Relaxed structures: YSeO3F

Films of YSeO3F with (001) faces were cut to different thicknesses. Each has the bulk's composition, and bare surfaces. The in-plane lattice was held at the bulk's, and all atoms relaxed.

YSeO3F (P21/c), relaxed in HSE06:
{"group": "P2_1/c", "cell": {"a": 6.584, "b": 6.96, "c": 7.223, "beta": 98.54}, "sites": [["F", "4e", 0.1645, 0.123, 0.0264], ["O", "4e", 0.1758, 0.0271, 0.65], ["O", "4e", 0.177, 0.6945, 0.7775], ["O", "4e", 0.488, 0.1839, 0.3572], ["Se", "4e", 0.3484, 0.6205, 0.2885], ["Y", "4e", 0.1425, 0.139, 0.3255]]}

YSeO3F (P21/c), relaxed in PBEsol:
{"group": "P2_1/c", "cell": {"a": 6.567, "b": 6.844, "c": 7.14, "beta": 99.14}, "sites": [["F", "4e", 0.1714, 0.1122, 0.0241], ["O", "4e", 0.1748, 0.0344, 0.6487], ["O", "4e", 0.1758, 0.6954, 0.783], ["O", "4e", 0.4878, 0.189, 0.3619], ["Se", "4e", 0.3539, 0.6175, 0.2911], ["Y", "4e", 0.1397, 0.1413, 0.3239]]}

The (001) surface of YSeO3F (P21/c), 3.5 Å film, relaxed in HSE06:
12
Lattice="6.5844 0 0 0 6.9636 0 0 0 16.179" pbc="T T F"
F 6.1 4.447 5.94
Se 3.023 4.447 7.104
O 1.954 3.201 7.615
O 1.954 5.693 7.615
O 4.059 0.965 7.93
Y 6.467 4.447 7.883
O 4.227 4.447 8.249
Y 1.819 0.965 8.295
O 6.332 2.211 8.564
O 6.332 6.682 8.564
Se 5.263 0.965 9.075
F 2.187 0.965 10.239

The (001) surface of YSeO3F (P21/c), 3.5 Å film, relaxed in PBEsol:
12
Lattice="6.5672 0 0 0 6.8435 0 0 0 16.179" pbc="T T F"
F 5.979 4.37 5.934
Se 3.041 4.37 7.075
O 1.929 3.117 7.562
O 1.929 5.623 7.563
O 4.05 0.948 7.907
Y 6.455 4.37 7.855
Y 1.809 0.948 8.324
O 4.214 4.37 8.272
O 6.335 2.201 8.616
O 6.335 6.539 8.617
Se 5.224 0.948 9.104
F 2.285 0.949 10.245

The (001) surface of YSeO3F (P21/c), 3.5 Å film, relaxed in r2SCAN:
12
Lattice="6.5886 0 0 0 6.9116 0 0 0 16.179" pbc="T T F"
F 6.07 4.413 5.937
Se 3.039 4.413 7.081
O 1.951 3.163 7.586
O 1.951 5.664 7.586
O 4.067 0.958 7.925
Y 6.476 4.413 7.88
Y 1.815 0.958 8.299
O 4.224 4.413 8.254
O 6.341 2.208 8.593
O 6.341 6.619 8.593
Se 5.253 0.958 9.098
F 2.222 0.958 10.242

The (001) surface of YSeO3F (P21/c), 7.0 Å film, relaxed in HSE06:
24
Lattice="6.5844 0 0 0 6.9636 0 0 0 19.703" pbc="T T F"
F 0.925 3.553 6.221
Se 3.183 5.07 6.976
O 2.107 6.402 7.111
O 4.07 1.895 7.37
Y 1.778 1.956 7.598
O 6.456 0.61 7.656
O 4.601 5.527 7.716
Y 0.205 5.156 7.859
O 2.387 4.157 8.193
O 6.297 2.972 8.424
Se 5.293 1.592 8.475
F 2.05 1.471 9.703
F 0.219 5.492 10
Se 3.561 5.372 11.228
O 2.557 3.991 11.279
O 6.467 2.806 11.51
Y 2.064 1.807 11.844
O 4.253 1.437 11.987
O 2.398 6.354 12.047
Y 0.492 5.008 12.105
O 4.784 5.069 12.333
O 0.162 0.561 12.592
Se 5.671 1.893 12.727
F 1.344 3.411 13.482

The (001) surface of YSeO3F (P21/c), 7.0 Å film, relaxed in PBEsol:
24
Lattice="6.5672 0 0 0 6.8435 0 0 0 19.703" pbc="T T F"
F 0.954 3.545 6.247
Se 3.187 4.975 7.064
O 2.093 6.33 7.144
O 4.023 1.908 7.332
O 6.425 0.58 7.595
Y 1.75 1.912 7.606
Y 0.217 5.088 7.884
O 4.585 5.472 7.852
O 2.351 4.084 8.301
O 6.276 2.932 8.429
Se 5.242 1.55 8.452
F 2.036 1.394 9.687
F 0.227 5.45 10.016
O 2.554 3.911 11.274
Se 3.589 5.293 11.251
O 6.48 2.76 11.402
Y 2.046 1.755 11.819
O 4.245 1.372 11.851
Y 0.513 4.932 12.097
O 2.405 6.263 12.108
O 4.807 4.935 12.371
O 0.17 0.513 12.559
Se 5.644 1.868 12.639
F 1.309 3.299 13.456

The (001) surface of YSeO3F (P21/c), 7.0 Å film, relaxed in r2SCAN:
24
Lattice="6.5886 0 0 0 6.9116 0 0 0 19.703" pbc="T T F"
F 0.909 3.552 6.239
Se 3.192 5.036 7.018
O 2.108 6.383 7.127
O 4.063 1.902 7.375
O 6.449 0.597 7.644
Y 1.77 1.93 7.601
O 4.593 5.51 7.791
Y 0.206 5.131 7.87
O 2.373 4.129 8.24
Se 5.281 1.575 8.492
O 6.297 2.957 8.456
F 2.046 1.418 9.694
F 0.225 5.494 10.009
O 2.562 3.954 11.247
Se 3.579 5.337 11.211
O 6.486 2.783 11.463
Y 2.064 1.781 11.833
O 4.266 1.402 11.912
Y 0.501 4.981 12.102
O 2.411 6.315 12.059
O 4.796 5.009 12.328
O 0.163 0.528 12.576
Se 5.668 1.875 12.685
F 1.362 3.36 13.464

The (001) surface of YSeO3F (P21/c), 10.6 Å film, relaxed in HSE06:
36
Lattice="6.5844 0 0 0 6.9636 0 0 0 23.227" pbc="T T F"
F 1.574 2.464 5.987
O 3.937 1.255 7.248
Y 1.666 1.11 7.492
O 6.236 6.836 7.507
Se 3.073 4.354 7.572
O 1.96 5.647 7.604
O 6.229 2.335 8.122
Se 5.181 0.972 8.317
O 4.351 4.838 8.546
Y 0.001 4.632 8.577
O 2.122 3.405 8.666
F 2.14 0.98 9.655
F 0.113 6.18 10.078
O 4.498 2.335 10.869
O 0.145 3.766 10.854
Y 2.265 2.657 11.026
Se 3.672 6.256 11.344
O 2.567 4.958 11.389
O 0.27 1.477 11.838
Se 5.749 2.774 11.883
Y 0.572 6.139 12.201
O 2.691 0.284 12.373
O 4.923 5.817 12.358
F 2.723 2.698 13.149
F 0.696 4.462 13.572
O 0.714 6.886 14.561
Y 2.836 1.151 14.65
O 5.07 1.356 14.681
Se 4.24 4.454 14.91
O 3.192 5.816 15.105
O 0.876 2.165 15.623
Se 6.348 0.873 15.655
O 3.185 3.354 15.72
Y 1.171 4.591 15.735
O 5.484 4.736 15.979
F 1.262 5.946 17.24

The (001) surface of YSeO3F (P21/c), 10.6 Å film, relaxed in PBEsol:
36
Lattice="6.5672 0 0 0 6.8435 0 0 0 23.227" pbc="T T F"
F 1.538 2.575 6.141
O 3.866 1.268 7.257
O 6.186 6.682 7.489
Y 1.605 1.107 7.565
Se 3.059 4.244 7.63
O 1.919 5.545 7.639
O 6.185 2.287 8.198
Se 5.101 0.914 8.346
Y 6.563 4.543 8.607
O 4.329 4.773 8.629
O 2.088 3.296 8.756
F 2.156 0.878 9.69
F 0.03 6.143 10.069
O 4.479 2.252 10.845
O 0.147 3.754 10.874
Y 2.241 2.572 11.063
Se 3.692 6.157 11.323
O 2.539 4.87 11.359
O 0.29 1.448 11.868
Se 5.705 2.735 11.904
Y 0.589 5.994 12.164
O 2.682 0.332 12.353
O 4.917 5.674 12.382
F 2.799 2.721 13.158
F 0.673 4.299 13.537
O 0.741 6.718 14.471
Y 2.833 1.121 14.62
O 5.068 1.352 14.598
Se 4.295 4.336 14.881
O 3.211 5.709 15.029
Se 6.338 0.822 15.597
O 0.91 2.123 15.588
O 3.211 3.26 15.738
Y 1.224 4.529 15.662
O 5.53 4.69 15.97
F 1.291 5.997 17.086

The (001) surface of YSeO3F (P21/c), 10.6 Å film, relaxed in r2SCAN:
36
Lattice="6.5886 0 0 0 6.9116 0 0 0 23.227" pbc="T T F"
F 1.522 2.559 6.087
O 3.896 1.255 7.244
Y 1.622 1.111 7.53
O 6.202 6.758 7.486
Se 3.073 4.308 7.618
O 1.945 5.604 7.637
O 6.196 2.301 8.173
Se 5.13 0.929 8.327
Y 6.58 4.583 8.588
O 4.335 4.809 8.62
O 2.108 3.347 8.716
F 2.138 0.921 9.675
F 0.075 6.176 10.06
O 4.498 2.306 10.853
O 0.14 3.776 10.872
Y 2.255 2.613 11.052
Se 3.695 6.216 11.331
O 2.567 4.923 11.377
O 0.272 1.467 11.85
Se 5.732 2.76 11.896
Y 0.584 6.069 12.175
O 2.698 0.32 12.355
O 4.929 5.762 12.374
F 2.763 2.72 13.167
F 0.7 4.377 13.552
O 0.731 6.803 14.511
Y 2.847 1.128 14.639
O 5.092 1.353 14.607
Se 4.297 4.385 14.9
O 3.231 5.757 15.054
Se 6.354 0.852 15.609
O 0.893 2.148 15.59
O 3.225 3.302 15.741
Y 1.217 4.567 15.697
O 5.531 4.711 15.983
F 1.316 6.015 17.14
